Trigonal W2Re2Se7Te from first principles

This crystal was built from W2Mo2Se7Te (P3m1; itself made from WSe2 by substitution) by replacing Mo by Re.

How was it computed?
Structure relaxed by PBE+D3(BJ) in the program GPAW.

Computing times, on virtual CPUs of a shared server
Method | k-points | One run
PBE+D3(BJ) (GPAW) | 11×11×1 | 2.9 min on 8 CPUs
One run is the wall time to compute the 12-atom cell from scratch, at fixed geometry with those k-points, plus any analysis of its bands, orbitals and charges, which differs between methods.

A machine-learned potential finds that this structure, once disturbed, distorts and gains at least 35 meV per atom. The density of states is a broadened average over interpolated bands, and can be 20% or more from the value at the Fermi level itself. The spins were started parallel, and another order may lie lower.

What does the calculation predict?
Property | PBE+D3(BJ)
Formation energy (eV/atom) | −0.252
Spin moment per atom (μB) | 0.07
Volume per atom (Å³) | 20.20
Density of states within 0.4 eV of E_F (states/eV per atom) | 0.48

It has no band gap in PBE+D3(BJ), and the states at the Fermi level are mainly Re d.

Where are the atoms?
The crystal is trigonal (P3m1). Its primitive cell in POSCAR format:
W2Re2Se7Te
1.0
3.3248 0 0
-1.6624 2.8794 0
0 0 25.3208
Se Re Te W
7 2 1 2
Direct
0.3333 0.6667 0.4399
0.6667 0.3333 0.1911
0.3333 0.6667 0.3081
0.6667 0.3333 0.0628
0.3333 0.6667 0.9467
0.6667 0.3333 0.6853
0.6667 0.3333 0.5569
0.3333 0.6667 0.1269
0.3333 0.6667 0.621
0.3333 0.6667 0.8059
0.6667 0.3333 0.374
0.6667 0.3333 0.8813